Computed properties of Cd2BiSbO6 (R3)

This crystal was modelled from CdBiO3 (R3) by replacing 50% of the Bi by Sb in an ordered pattern.

How was it computed?
Our DFT code relaxed the cell in r2SCAN, with our DFT code's soft PAW datasets, plane waves to 500 eV, Gaussian smearing of 0.02 eV. That geometry also served for G0W0@PBEsol (VASP). A copy was also relaxed with PBEsol (our DFT code).

Computing times, on virtual CPUs of a shared Intel Xeon server
Method | k-points | One run
r2SCAN (our DFT code) | 5×5×5 | 2.2 min on 2 CPUs
PBEsol (our DFT code) | 5×5×5 | 2.7 min on 1 CPU
TM (VASP) | 5×5×5 | not given
revTPSS (VASP) | 5×5×5 | not given
HSE06 (our DFT code) | 3×3×3 | 8.1 min on 1 CPU
DD-RSH-CAM (VASP) | 3×3×3 | not given
G0W0@PBEsol (VASP) | 3×3×3 | not given
evGW0@PBEsol (VASP) | 3×3×3 | not given
G0W0+BSE (VASP) | 6×6×6 | not given
One run is the wall time to compute the 10-atom cell from scratch, at fixed geometry with those k-points, plus any analysis of its bands, orbitals and charges, which differs between methods. One run of DD-RSH-CAM (VASP) leaves out the run for its permittivity. Semilocal runs correct the energies, forces and stresses of HSE06 (our DFT code) for a coarse k-mesh, and a single run's time leaves them out. The time of a method with +BSE in its name includes its semilocal bands and screening, but not the run whose gap it borrows.

The G0W0@PBEsol gap is rough, as its basis and k-mesh aren't fully converged. Spin-orbit coupling is left out of the properties listed below, though the crystal holds Bi and Sb.

Where are the atoms?
The crystal is trigonal (R3). Its primitive cell in extended XYZ format, in Å:
10
Lattice="2.8573 1.6496 4.8317 -2.8573 1.6496 4.8317 0 -3.2993 4.8317" pbc="T T T"
O 1.077 1.928 8.441
O 1.132 -1.897 8.441
O -2.209 -0.032 8.441
O 1.947 -0.391 6.185
O -0.635 1.882 6.185
O -1.313 -1.491 6.185
Cd 0 0 9.114
Cd 0 0 5.225
Sb 0 0 12.285
Bi 0 0 1.961

What does the calculation predict?
Band gap (eV): r2SCAN gives 2.15, G0W0@PBEsol gives 2.72, PBEsol gives 1.66
Formation energy (eV/atom): r2SCAN gives −1.393, PBEsol gives −1.274
Volume per atom (Å³): r2SCAN gives 13.66, PBEsol gives 13.63
Mean static permittivity: PBEsol gives 20.6

In r2SCAN the gap is indirect; the valence edge is mainly O p; the conduction edge is mainly Cd s and O p. The self-consistent evGW0@PBEsol in the program VASP gives a band gap of 2.79 eV. The hybrid DD-RSH-CAM in the program VASP disagrees on the band gap, giving 3.64 eV. Excitons were added by the Bethe-Salpeter equation (G0W0+BSE, in VASP), on r2SCAN bands moved rigidly to the gap of G0W0@PBEsol. In tests, such excitons' binding energies lay 10 to 90% above those of published calculations. The ions are held still. In a polar crystal their screening weakens the real binding, at times severalfold if it is well under 1 eV. The equation's k-mesh and limited bands can put its refractive index 5% off, or 10% near the absorption edge. Too narrow a borrowed gap puts the excitons too low by as much, and an index too high. In G0W0+BSE, the lowest direct exciton's binding energy is 0.51 eV, the lowest bright exciton's energy is 3.05 eV and the mean refractive index at 589 nm is 2.48. The binding energy counts from the smallest direct gap, and that exciton is dark or weak.

What is known of its stability?
At 0 K, PBEsol finds no imaginary vibration at the zone centre. Its r2SCAN energy of mixing from CdBiO3 and CdSbO3 in the R3 structure is −145 meV/atom.